Relaxed structures: Sc3InAlN5

In Sc3InAlN5, every In atom was replaced by Ga or Y. Each began in the structure of Sc3InAlN5, and the atoms and the lattice relaxed within its symmetry.

Sc3InAlN5 (I4mm), relaxed in HSE06 (our DFT code):
{"group": "I4mm", "cell": {"a": 3.155, "c": 22.211}, "sites": [["Al", "2a", 0, 0, 0.599], ["In", "2a", 0, 0, 0.7987], ["N", "2a", 0, 0, 0.0994], ["N", "2a", 0, 0, 0.2989], ["N", "2a", 0, 0, 0.5067], ["N", "2a", 0, 0, 0.6899], ["N", "2a", 0, 0, 0.9046], ["Sc", "2a", 0, 0, 0.0056], ["Sc", "2a", 0, 0, 0.1935], ["Sc", "2a", 0, 0, 0.4037]]}

Sc3InAlN5 (I4mm), relaxed in r2SCAN (our DFT code):
{"group": "I4mm", "cell": {"a": 3.163, "c": 22.267}, "sites": [["Al", "2a", 0, 0, 0.599], ["In", "2a", 0, 0, 0.7987], ["N", "2a", 0, 0, 0.0993], ["N", "2a", 0, 0, 0.2989], ["N", "2a", 0, 0, 0.5069], ["N", "2a", 0, 0, 0.6896], ["N", "2a", 0, 0, 0.9047], ["Sc", "2a", 0, 0, 0.0055], ["Sc", "2a", 0, 0, 0.1935], ["Sc", "2a", 0, 0, 0.4039]]}

Sc3GaAlN5 (I4mm), relaxed in HSE06 (our DFT code):
{"group": "I4mm", "cell": {"a": 3.098, "c": 21.743}, "sites": [["Al", "2a", 0, 0, 0.6008], ["Ga", "2a", 0, 0, 0.7989], ["N", "2a", 0, 0, 0.1007], ["N", "2a", 0, 0, 0.2989], ["N", "2a", 0, 0, 0.5053], ["N", "2a", 0, 0, 0.6964], ["N", "2a", 0, 0, 0.898], ["Sc", "2a", 0, 0, 0.004], ["Sc", "2a", 0, 0, 0.1987], ["Sc", "2a", 0, 0, 0.3982]]}

Sc3GaAlN5 (I4mm), relaxed in SCAN (VASP):
{"group": "I4mm", "cell": {"a": 3.107, "c": 21.815}, "sites": [["Al", "2a", 0, 0, 0.6007], ["Ga", "2a", 0, 0, 0.7986], ["N", "2a", 0, 0, 0.1008], ["N", "2a", 0, 0, 0.2988], ["N", "2a", 0, 0, 0.5057], ["N", "2a", 0, 0, 0.6962], ["N", "2a", 0, 0, 0.8982], ["Sc", "2a", 0, 0, 0.004], ["Sc", "2a", 0, 0, 0.1988], ["Sc", "2a", 0, 0, 0.3983]]}

Sc3GaAlN5 (I4mm), relaxed in LDA (CP2K):
{"group": "I4mm", "cell": {"a": 3.066, "c": 21.582}, "sites": [["Al", "2a", 0, 0, 0.6005], ["Ga", "2a", 0, 0, 0.7991], ["N", "2a", 0, 0, 0.1005], ["N", "2a", 0, 0, 0.2991], ["N", "2a", 0, 0, 0.5048], ["N", "2a", 0, 0, 0.6958], ["N", "2a", 0, 0, 0.899], ["Sc", "2a", 0, 0, 0.0035], ["Sc", "2a", 0, 0, 0.1987], ["Sc", "2a", 0, 0, 0.399]]}

Sc3YAlN5 (I4mm), unstable to distortion according to a learned potential, relaxed in HSE06 (our DFT code):
{"group": "I4mm", "cell": {"a": 3.223, "c": 22.228}, "sites": [["Al", "2a", 0, 0, 0.5982], ["N", "2a", 0, 0, 0.0987], ["N", "2a", 0, 0, 0.3004], ["N", "2a", 0, 0, 0.5078], ["N", "2a", 0, 0, 0.6885], ["N", "2a", 0, 0, 0.9062], ["Sc", "2a", 0, 0, 0.0055], ["Sc", "2a", 0, 0, 0.1905], ["Sc", "2a", 0, 0, 0.4059], ["Y", "2a", 0, 0, 0.7982]]}

Sc3YAlN5 (I4mm), unstable to distortion according to a learned potential, relaxed in r2SCAN (our DFT code):
{"group": "I4mm", "cell": {"a": 3.232, "c": 22.273}, "sites": [["Al", "2a", 0, 0, 0.5982], ["N", "2a", 0, 0, 0.0988], ["N", "2a", 0, 0, 0.3007], ["N", "2a", 0, 0, 0.508], ["N", "2a", 0, 0, 0.6884], ["N", "2a", 0, 0, 0.9063], ["Sc", "2a", 0, 0, 0.0053], ["Sc", "2a", 0, 0, 0.1904], ["Sc", "2a", 0, 0, 0.4058], ["Y", "2a", 0, 0, 0.7982]]}

Sc3YAlN5 (I4mm), unstable to distortion according to a learned potential, relaxed in SCAN (VASP):
{"group": "I4mm", "cell": {"a": 3.23, "c": 22.289}, "sites": [["Al", "2a", 0, 0, 0.5983], ["N", "2a", 0, 0, 0.0988], ["N", "2a", 0, 0, 0.3002], ["N", "2a", 0, 0, 0.5079], ["N", "2a", 0, 0, 0.6886], ["N", "2a", 0, 0, 0.9061], ["Sc", "2a", 0, 0, 0.0054], ["Sc", "2a", 0, 0, 0.1908], ["Sc", "2a", 0, 0, 0.4058], ["Y", "2a", 0, 0, 0.7981]]}

Sc3YAlN5 (I4mm), unstable to distortion according to a learned potential, relaxed in LDA (CP2K):
{"group": "I4mm", "cell": {"a": 3.183, "c": 21.984}, "sites": [["Al", "2a", 0, 0, 0.5982], ["N", "2a", 0, 0, 0.0989], ["N", "2a", 0, 0, 0.3009], ["N", "2a", 0, 0, 0.5074], ["N", "2a", 0, 0, 0.6893], ["N", "2a", 0, 0, 0.9059], ["Sc", "2a", 0, 0, 0.0047], ["Sc", "2a", 0, 0, 0.1911], ["Sc", "2a", 0, 0, 0.4055], ["Y", "2a", 0, 0, 0.7981]]}

Sc3GaAlN5 (I4mm), held on the lattice of Sc3InAlN5, relaxed in HSE06 (our DFT code):
{"group": "I4mm", "cell": {"a": 3.155, "c": 22.211}, "sites": [["Al", "2a", 0, 0, 0.6009], ["Ga", "2a", 0, 0, 0.7992], ["N", "2a", 0, 0, 0.1008], ["N", "2a", 0, 0, 0.2986], ["N", "2a", 0, 0, 0.5059], ["N", "2a", 0, 0, 0.6958], ["N", "2a", 0, 0, 0.8975], ["Sc", "2a", 0, 0, 0.0051], ["Sc", "2a", 0, 0, 0.1983], ["Sc", "2a", 0, 0, 0.3976]]}

Sc3GaAlN5 (I4mm), held on the lattice of Sc3InAlN5, relaxed in PBEsol (our DFT code):
{"group": "I4mm", "cell": {"a": 3.147, "c": 22.205}, "sites": [["Al", "2a", 0, 0, 0.6007], ["Ga", "2a", 0, 0, 0.7997], ["N", "2a", 0, 0, 0.1005], ["N", "2a", 0, 0, 0.2989], ["N", "2a", 0, 0, 0.5051], ["N", "2a", 0, 0, 0.6953], ["N", "2a", 0, 0, 0.8985], ["Sc", "2a", 0, 0, 0.0044], ["Sc", "2a", 0, 0, 0.1984], ["Sc", "2a", 0, 0, 0.3985]]}

Sc3GaAlN5 (I4mm), held on the lattice of Sc3InAlN5, relaxed in r2SCAN (our DFT code):
{"group": "I4mm", "cell": {"a": 3.163, "c": 22.268}, "sites": [["Al", "2a", 0, 0, 0.6009], ["Ga", "2a", 0, 0, 0.7996], ["N", "2a", 0, 0, 0.1007], ["N", "2a", 0, 0, 0.2987], ["N", "2a", 0, 0, 0.5059], ["N", "2a", 0, 0, 0.6951], ["N", "2a", 0, 0, 0.8976], ["Sc", "2a", 0, 0, 0.0051], ["Sc", "2a", 0, 0, 0.1983], ["Sc", "2a", 0, 0, 0.398]]}

Sc3GaAlN5 (I4mm), held on the lattice of Sc3InAlN5, relaxed in SCAN (VASP):
{"group": "I4mm", "cell": {"a": 3.164, "c": 22.263}, "sites": [["Al", "2a", 0, 0, 0.6009], ["Ga", "2a", 0, 0, 0.8], ["N", "2a", 0, 0, 0.1005], ["N", "2a", 0, 0, 0.2988], ["N", "2a", 0, 0, 0.5054], ["N", "2a", 0, 0, 0.6948], ["N", "2a", 0, 0, 0.8976], ["Sc", "2a", 0, 0, 0.0049], ["Sc", "2a", 0, 0, 0.1986], ["Sc", "2a", 0, 0, 0.3985]]}

Sc3GaAlN5 (I4mm), held on the lattice of Sc3InAlN5, relaxed in LDA (CP2K):
{"group": "I4mm", "cell": {"a": 3.126, "c": 22.021}, "sites": [["Al", "2a", 0, 0, 0.6006], ["Ga", "2a", 0, 0, 0.7996], ["N", "2a", 0, 0, 0.1004], ["N", "2a", 0, 0, 0.299], ["N", "2a", 0, 0, 0.5051], ["N", "2a", 0, 0, 0.6951], ["N", "2a", 0, 0, 0.8988], ["Sc", "2a", 0, 0, 0.0044], ["Sc", "2a", 0, 0, 0.1983], ["Sc", "2a", 0, 0, 0.3988]]}
